Relaxed structures: MnCo2Au

In MnCo2Au, every Co atom was replaced by Fe, Ni or Ir. Each began in the structure of MnCo2Au, and the atoms and the lattice relaxed within its symmetry.

MnIr2Au (Pmm2), held on the lattice of MnCo2Au, spin-polarized, relaxed in PBE (VASP):
{"group": "Pmm2", "cell": {"a": 3.0, "b": 3.068, "c": 5.868}, "sites": [["Au", "1d", 0.5, 0.5, 0.7681], ["Ir", "1a", 0, 0, 0.4889], ["Ir", "1d", 0.5, 0.5, 0.2312], ["Mn", "1a", 0, 0, 0.0119]]}
